Relaxed structures: HfTa2Nb2N5

The Nb and Hf atoms of HfTa2Nb2N5 were arranged in different patterns on the sites that they share. All patterns used one cell of 20 atoms with 6 of these sites, and the atoms and the lattice relaxed.

HfTa2Nb2N5 (I4mm), I4mm order with 40% unlike pairs, relaxed in PBEsol:
{"group": "I4mm", "cell": {"a": 3.104, "c": 22.226}, "sites": [["Hf", "2a", 0, 0, 0.4975], ["N", "2a", 0, 0, 0.002], ["N", "2a", 0, 0, 0.206], ["N", "2a", 0, 0, 0.4011], ["N", "2a", 0, 0, 0.5958], ["N", "2a", 0, 0, 0.7955], ["Nb", "2a", 0, 0, 0.6946], ["Nb", "2a", 0, 0, 0.8955], ["Ta", "2a", 0, 0, 0.1068], ["Ta", "2a", 0, 0, 0.3051]]}

HfTa2Nb2N5 (I4/mmm), I4mm order with 0% unlike pairs, relaxed in PBEsol:
{"group": "I4/mmm", "cell": {"a": 3.106, "c": 22.204}, "sites": [["Hf", "2b", 0, 0, 0.5], ["N", "2a", 0, 0, 0], ["N", "4e", 0, 0, 0.2045], ["N", "4e", 0, 0, 0.4028], ["Nb", "4e", 0, 0, 0.3044], ["Ta", "4e", 0, 0, 0.1066]]}
